Relaxed structures: Ca2Ir2GaAl

In Ca2Ir2GaAl, one Ir atom in 8 was replaced by Ru, Ag or Au. All runs used one cell of 24 atoms, in which the atoms and the lattice relaxed.

Ca2Ir2GaAl (C2/c), relaxed in r2SCAN:
{"group": "C2/c", "cell": {"a": 8.36, "b": 13.875, "c": 5.917, "beta": 134.81}, "sites": [["Al", "4e", 0, 0.2498, 0.75], ["Ca", "8f", 0.2499, 0.0757, 0.7459], ["Ga", "4e", 0, 0.2503, 0.25], ["Ir", "8f", 0.2499, 0.1506, 0.2438]]}

Ca2Ir2GaAl (C2/c), relaxed in PBEsol:
{"group": "C2/c", "cell": {"a": 8.302, "b": 13.8, "c": 5.873, "beta": 134.84}, "sites": [["Al", "4e", 0, 0.2498, 0.75], ["Ca", "8f", 0.2499, 0.0755, 0.746], ["Ga", "4e", 0, 0.2503, 0.25], ["Ir", "8f", 0.2499, 0.1487, 0.2444]]}

Ca2Ir2GaAl (C2/c), relaxed in HSE06:
{"group": "C2/c", "cell": {"a": 8.354, "b": 13.945, "c": 5.928, "beta": 134.75}, "sites": [["Al", "4e", 0, 0.2496, 0.75], ["Ca", "8f", 0.2498, 0.076, 0.7433], ["Ga", "4e", 0, 0.2504, 0.25], ["Ir", "8f", 0.2499, 0.1513, 0.2414]]}

Ca2Ir2GaAl (C2/c), relaxed in HSEsol:
{"group": "C2/c", "cell": {"a": 8.272, "b": 13.811, "c": 5.873, "beta": 134.67}, "sites": [["Al", "4e", 0, 0.2495, 0.75], ["Ca", "8f", 0.2499, 0.4242, 0.2568], ["Ga", "4e", 0, 0.2506, 0.25], ["Ir", "8f", 0.2498, 0.1505, 0.2421]]}

Ru substituting for Ir in Ca2Ir2GaAl (C2/c), 1 in 8, relaxed in r2SCAN:
24
Lattice="2.9485 6.9423 2.9585 -2.957 6.9457 -2.9581 -5.9176 0.0037 5.9287" pbc="T T T"
Ga -2.957 6.956 -1.476
Ca -1.454 2.427 -0.002
Ir -1.443 5.568 -0.002
Ir -4.467 8.341 0
Ca -1.509 9.355 0.008
Al -5.902 6.949 1.502
Ga -2.98 6.926 1.502
Al -0.007 6.953 1.479
Ca -1.46 11.472 2.948
Ca -4.464 2.376 2.96
Ca -1.498 4.524 2.962
Ru -4.483 5.552 2.965
Ir 1.434 5.568 2.96
Ir -7.365 8.345 2.973
Ir -1.446 8.335 2.96
Ca -4.409 9.36 2.97
Al -5.908 6.948 4.437
Ga -2.985 6.92 4.427
Al -0.007 6.951 4.44
Ca -4.416 4.526 5.943
Ir -1.446 5.576 5.929
Ir -4.481 8.341 5.931
Ca -4.492 11.475 5.927
Ga -2.969 6.955 7.407

Ru substituting for Ir in Ca2Ir2GaAl (C2/c), 1 in 8, relaxed in PBEsol:
24
Lattice="2.9299 6.9002 2.9398 -2.9376 6.9032 -2.9393 -5.867 0.0035 5.8787" pbc="T T T"
Ga -2.936 6.911 -1.468
Ca -1.442 2.415 0.001
Ir -1.435 5.51 -0.002
Ir -4.432 8.314 -0.003
Ca -1.498 9.301 0.001
Al -5.855 6.901 1.487
Ga -2.957 6.886 1.489
Al -0.006 6.911 1.468
Ca -4.425 2.369 2.934
Ca -1.484 4.496 2.942
Ru -4.44 5.488 2.938
Ir 1.429 5.51 2.938
Ir -7.308 8.317 2.942
Ir -1.436 8.309 2.937
Ca -4.376 9.307 2.944
Ca -1.448 11.399 2.924
Al -5.857 6.905 4.396
Ga -2.958 6.878 4.39
Al -0.003 6.91 4.408
Ca -4.376 4.498 5.891
Ir -1.432 5.515 5.884
Ir -4.437 8.315 5.882
Ca -4.449 11.402 5.88
Ga -2.938 6.914 7.348

Ru substituting for Ir in Ca2Ir2GaAl (C2/c), 1 in 8, relaxed in HSE06:
24
Lattice="2.949 6.9691 2.9571 -2.956 6.9718 -2.9565 -5.9281 0.0032 5.9367" pbc="T T T"
Ga -2.957 6.983 -1.473
Ca -1.438 2.431 -0.001
Ir -1.429 5.598 -0.002
Ir -4.483 8.365 0.006
Ca -1.523 9.385 0.009
Al -5.904 6.973 1.512
Ga -2.985 6.951 1.509
Al -0.008 6.982 1.479
Ca -4.484 2.381 2.967
Ca -1.519 4.546 2.966
Ru -4.51 5.573 2.97
Ir 1.419 5.6 2.961
Ir -7.359 8.368 2.981
Ir -1.437 8.362 2.962
Ca -4.4 9.392 2.975
Ca -1.45 11.52 2.955
Ga -2.993 6.945 4.429
Al -5.911 6.971 4.44
Al -0.012 6.979 4.443
Ca -4.409 4.548 5.946
Ir -1.437 5.607 5.933
Ir -4.503 8.366 5.937
Ca -4.51 11.523 5.932
Ga -2.978 6.98 7.412

Ru substituting for Ir in Ca2Ir2GaAl (C2/c), 1 in 8, relaxed in HSEsol:
24
Lattice="2.9221 6.9052 2.931 -2.9288 6.9078 -2.9306 -5.8724 0.003 5.8831" pbc="T T T"
Ga -2.929 6.918 -1.461
Ca -1.423 2.412 0.003
Ir -1.419 5.535 -0.001
Ir -4.437 8.299 0.006
Ca -1.512 9.302 0.005
Al -5.848 6.908 1.498
Ga -2.958 6.886 1.496
Al -0.008 6.919 1.465
Ca -4.443 2.363 2.938
Ca -1.507 4.502 2.942
Ru -4.464 5.507 2.942
Ir 1.41 5.537 2.934
Ir -1.427 8.296 2.935
Ca -4.358 9.309 2.95
Ca -1.434 11.412 2.927
Ir -7.293 8.302 2.953
Al -5.855 6.906 4.399
Ga -2.965 6.881 4.387
Al -0.011 6.916 4.403
Ca -4.364 4.504 5.891
Ir -1.427 5.545 5.88
Ir -4.456 8.3 5.883
Ca -4.47 11.415 5.88
Ga -2.949 6.916 7.346

Ag substituting for Ir in Ca2Ir2GaAl (C2/c), 1 in 8, relaxed in r2SCAN:
24
Lattice="2.9582 7.0137 2.9686 -2.9607 7.0145 -2.9679 -5.9584 0.0013 5.9759" pbc="T T T"
Ga -2.97 7.029 -1.484
Ca -1.462 2.448 0.004
Ir -1.45 5.617 0.008
Ir -4.488 8.39 0.021
Ca -1.509 9.477 0.011
Al -6.008 7.075 1.445
Ga -2.915 7.058 1.442
Al -0.001 7.026 1.494
Ca -1.475 11.581 2.912
Ca -4.484 2.397 2.989
Ca -1.445 4.561 2.982
Ag -4.485 5.507 2.995
Ir 1.441 5.621 2.974
Ir -7.39 8.39 3.003
Ir -1.46 8.399 2.981
Ca -4.447 9.451 2.994
Al -0.009 7.005 4.459
Ga -2.934 7.082 4.528
Al -6.024 7.066 4.559
Ca -4.456 4.567 6.044
Ir -1.472 5.624 5.956
Ir -4.512 8.397 5.968
Ca -4.571 11.584 5.973
Ga -3.003 7.003 7.461

Ag substituting for Ir in Ca2Ir2GaAl (C2/c), 1 in 8, relaxed in PBEsol:
24
Lattice="2.9353 6.9727 2.9445 -2.9362 6.9728 -2.9438 -5.9176 0.0007 5.9343" pbc="T T T"
Ga -2.947 6.988 -1.472
Ca -1.451 2.438 0.006
Ir -1.441 5.566 0.008
Ir -4.451 8.368 0.022
Ca -1.497 9.416 0.01
Al -5.953 7.029 1.447
Ga -2.902 7.01 1.443
Al -0.001 6.987 1.484
Ca -1.465 11.505 2.888
Ca -4.453 2.381 2.969
Ca -1.433 4.528 2.961
Ag -4.454 5.46 2.975
Ir 1.432 5.563 2.95
Ir -7.34 8.367 2.985
Ir -1.452 8.377 2.959
Ca -4.415 9.404 2.974
Al -0.01 6.965 4.425
Al -5.971 7.019 4.519
Ga -2.922 7.034 4.486
Ir -1.467 5.572 5.913
Ir -4.477 8.375 5.927
Ca -4.541 11.508 5.932
Ca -4.427 4.532 6.003
Ga -2.985 6.963 7.408

Ag substituting for Ir in Ca2Ir2GaAl (C2/c), 1 in 8, relaxed in HSE06:
24
Lattice="2.9597 7.0767 2.9664 -2.9596 7.0767 -2.9667 -5.9642 -0.0002 5.9779" pbc="T T T"
Ga -2.971 7.09 -1.484
Ca -1.453 2.468 0.001
Ir -1.441 5.681 0.011
Ir -4.501 8.452 0.019
Ca -1.515 9.561 0.012
Al -6.018 7.146 1.439
Ga -2.908 7.134 1.438
Al 0.001 7.088 1.495
Ca -1.466 11.686 2.906
Ca -4.495 2.412 2.993
Ca -1.449 4.606 2.979
Ag -4.499 5.54 2.995
Ir 1.431 5.68 2.972
Ir -7.383 8.449 3.008
Ir -1.445 8.463 2.983
Ca -4.441 9.531 2.994
Al -0.009 7.062 4.457
Ga -2.929 7.154 4.532
Al -6.036 7.131 4.569
Ir -1.466 5.686 5.956
Ir -4.527 8.458 5.967
Ca -4.589 11.689 5.974
Ca -4.454 4.611 6.052
Ga -3.008 7.062 7.463

Ag substituting for Ir in Ca2Ir2GaAl (C2/c), 1 in 8, relaxed in HSEsol:
24
Lattice="2.9314 7.0074 2.9399 -2.9317 7.0075 -2.9399 -5.9095 0.0002 5.9261" pbc="T T T"
Ga -2.943 7.021 -1.47
Ca -1.438 2.448 0.002
Ir -1.433 5.616 0.011
Ir -4.456 8.381 0.019
Ca -1.503 9.465 0.012
Al -5.957 7.071 1.433
Ga -2.888 7.06 1.431
Al 0 7.019 1.482
Ir 1.421 5.614 2.946
Ca -1.452 11.568 2.882
Ca -4.456 2.392 2.967
Ca -1.438 4.556 2.954
Ag -4.45 5.492 2.97
Ir -7.319 8.378 2.982
Ir -1.436 8.392 2.957
Ca -4.398 9.443 2.969
Al -0.01 6.993 4.418
Al -5.974 7.056 4.523
Ga -2.908 7.082 4.489
Ir -1.458 5.621 5.902
Ir -4.483 8.387 5.917
Ca -4.546 11.57 5.922
Ca -4.411 4.561 5.998
Ga -2.981 6.994 7.397

Au substituting for Ir in Ca2Ir2GaAl (C2/c), 1 in 8, relaxed in r2SCAN:
24
Lattice="2.9601 6.9888 2.9671 -2.9571 6.9874 -2.967 -5.958 -0.0012 5.9749" pbc="T T T"
Ga -2.965 6.995 -1.483
Ca -1.46 2.433 0.005
Ir -1.448 5.59 0.008
Ir -4.486 8.357 0.021
Ca -1.504 9.447 0.007
Ga -2.915 7.033 1.445
Al -5.996 7.039 1.453
Al 0 6.994 1.492
Ca -1.47 11.536 2.932
Ca -4.479 2.416 2.993
Ca -1.466 4.548 2.982
Au -4.495 5.492 2.995
Ir 1.442 5.596 2.972
Ir -7.387 8.355 3.003
Ir -1.457 8.367 2.981
Ca -4.444 9.418 2.991
Al -6.01 7.026 4.547
Al -0.008 6.975 4.459
Ga -2.931 7.061 4.526
Ca -4.453 4.549 6.021
Ir -1.472 5.598 5.954
Ir -4.509 8.363 5.966
Ca -4.546 11.536 5.971
Ga -2.999 6.972 7.458

Au substituting for Ir in Ca2Ir2GaAl (C2/c), 1 in 8, relaxed in PBEsol:
24
Lattice="2.9368 6.9543 2.9429 -2.9328 6.9526 -2.9429 -5.9189 -0.0016 5.9351" pbc="T T T"
Ga -2.943 6.961 -1.47
Ca -1.449 2.426 0.007
Ir -1.44 5.543 0.009
Ir -4.45 8.342 0.022
Ca -1.493 9.397 0.007
Ga -2.9 6.992 1.442
Al -5.947 7.003 1.452
Al 0.001 6.961 1.482
Ir 1.433 5.545 2.949
Ca -1.461 11.473 2.908
Ca -4.45 2.404 2.973
Ca -1.455 4.519 2.961
Au -4.463 5.455 2.976
Ir -7.339 8.339 2.986
Ir -1.449 8.351 2.959
Ca -4.412 9.377 2.973
Al -0.01 6.94 4.426
Al -5.963 6.987 4.513
Ga -2.918 7.022 4.489
Ir -1.467 5.551 5.912
Ir -4.477 8.347 5.928
Ca -4.519 11.472 5.93
Ca -4.424 4.519 5.982
Ga -2.983 6.938 7.406

Au substituting for Ir in Ca2Ir2GaAl (C2/c), 1 in 8, relaxed in HSE06:
24
Lattice="2.9594 7.0523 2.9636 -2.9542 7.05 -2.9634 -5.9611 -0.0021 5.9744" pbc="T T T"
Ga -2.965 7.056 -1.481
Ca -1.449 2.453 0.005
Ir -1.439 5.651 0.013
Ir -4.497 8.421 0.02
Ca -1.511 9.532 0.006
Al -6.002 7.108 1.448
Ga -2.909 7.106 1.442
Al 0.002 7.057 1.493
Ca -1.462 11.642 2.93
Ca -4.49 2.437 2.996
Ca -1.474 4.593 2.981
Au -4.503 5.537 2.994
Ir 1.431 5.654 2.969
Ir -7.376 8.415 3.007
Ir -1.442 8.433 2.981
Ca -4.435 9.498 2.992
Al -0.009 7.032 4.456
Ga -2.927 7.135 4.529
Al -6.017 7.089 4.555
Ir -1.466 5.659 5.949
Ca -4.447 4.594 6.021
Ir -4.523 8.426 5.965
Ca -4.557 11.642 5.97
Ga -3.003 7.03 7.456

Au substituting for Ir in Ca2Ir2GaAl (C2/c), 1 in 8, relaxed in HSEsol:
24
Lattice="2.9306 6.9883 2.9369 -2.9267 6.9865 -2.9366 -5.9085 -0.0015 5.9247" pbc="T T T"
Ga -2.938 6.992 -1.467
Ca -1.433 2.434 0.005
Ir -1.43 5.592 0.013
Ir -4.453 8.356 0.02
Ca -1.501 9.445 0.006
Al -5.944 7.042 1.442
Ga -2.888 7.039 1.434
Al 0.001 6.993 1.48
Ir 1.419 5.593 2.943
Ca -1.449 11.533 2.906
Ca -4.453 2.418 2.972
Ca -1.464 4.546 2.955
Au -4.456 5.492 2.969
Ir -7.315 8.351 2.983
Ir -1.433 8.368 2.955
Ca -4.394 9.417 2.968
Al -0.011 6.968 4.417
Al -5.96 7.021 4.513
Ga -2.906 7.07 4.488
Ir -1.459 5.6 5.898
Ir -4.482 8.362 5.917
Ca -4.519 11.533 5.92
Ca -4.406 4.548 5.97
Ga -2.979 6.967 7.393
